Relaxed structures: CsRb

Films of CsRb with (100) faces were cut to different thicknesses. Each has the bulk's composition, and bare surfaces. Indices refer to the conventional cell of the ordered crystal (Cmmm). On the tetragonal axes of the simpler crystal in which Rb and Cs aren't told apart, (100) is of the type {001}. The in-plane lattice was held at the bulk's, and all atoms relaxed.

CsRb (P4/mmm), relaxed in PBE (VASP):
{"group": "P4/mmm", "cell": {"a": 5.302, "c": 7.337}, "sites": [["Cs", "1a", 0, 0, 0], ["Rb", "1d", 0.5, 0.5, 0.5]]}

The (100) surface of CsRb (P4/mmm), 7.0 Å film, relaxed in PBE (VASP):
4
Lattice="7.3517 0 0 0 7.4915 0 0 0 16.478" pbc="T T F"
Cs 0 3.746 6.193
Rb 3.676 0 6.58
Rb 3.676 3.746 9.898
Cs 0 0 10.285

The (100) surface of CsRb (P4/mmm), 10.4 Å film, relaxed in PBE (VASP):
6
Lattice="7.3517 0 0 0 7.4915 0 0 0 19.9561" pbc="T T F"
Cs 0 3.746 6.044
Rb 3.676 0 6.414
Cs 0 0 9.978
Rb 3.676 3.746 9.978
Rb 3.676 0 13.542
Cs 0 3.746 13.912

The (100) surface of CsRb (P4/mmm), 13.9 Å film, relaxed in PBE (VASP):
8
Lattice="7.3517 0 0 0 7.4915 0 0 0 23.4341" pbc="T T F"
Cs 0 3.746 5.937
Rb 3.676 0 6.298
Rb 3.676 3.746 9.849
Cs 0 0 9.85
Rb 3.676 0 13.585
Cs 0 3.746 13.584
Rb 3.676 3.746 17.136
Cs 0 0 17.497

The (100) surface of CsRb (P4/mmm), 17.4 Å film, relaxed in PBE (VASP):
10
Lattice="7.3517 0 0 0 7.4915 0 0 0 26.9121" pbc="T T F"
Cs 0 3.746 5.817
Rb 3.676 0 6.185
Cs 0 0 9.731
Rb 3.676 3.746 9.692
Rb 3.676 0 13.456
Cs 0 3.746 13.456
Cs 0 0 17.181
Rb 3.676 3.746 17.22
Rb 3.676 0 20.727
Cs 0 3.746 21.095
